Relaxed structures: MoReSe4

Sheets with different numbers of (100) layers were taken from layered MoReSe4, stacked as in the bulk. Indices refer to the conventional cell of the ordered crystal (Cm). Each sheet stands free in vacuum, and its atoms and in-plane lattice relaxed.

A sheet of MoReSe4 (Cm), 1 layer, relaxed in PBE+D3(BJ) (VASP):
6
Lattice="5.7136 0 0 0 3.2042 0 0 0 16.5435" pbc="T T F"
Se 0.944 1.602 6.46
Se 3.829 0 6.685
Mo 0.168 0 8.27
Re 2.665 1.602 8.27
Se 3.829 0 9.855
Se 0.944 1.602 10.08

A sheet of MoReSe4 (Cm), 2 layers, relaxed in PBE+D3(BJ) (VASP):
12
Lattice="5.7011 0 0 0 3.2246 0 0 0 22.9294" pbc="T T F"
Se 0.941 1.612 6.462
Se 3.81 0 6.658
Mo 0.143 0 8.249
Re 2.683 1.612 8.248
Se 3.808 0 9.852
Se 0.941 1.612 10.034
Se 5.651 0 12.896
Se 2.832 1.612 13.074
Re 1.701 0 14.67
Mo 4.861 1.612 14.681
Se 2.825 1.612 16.267
Se 5.66 0 16.464
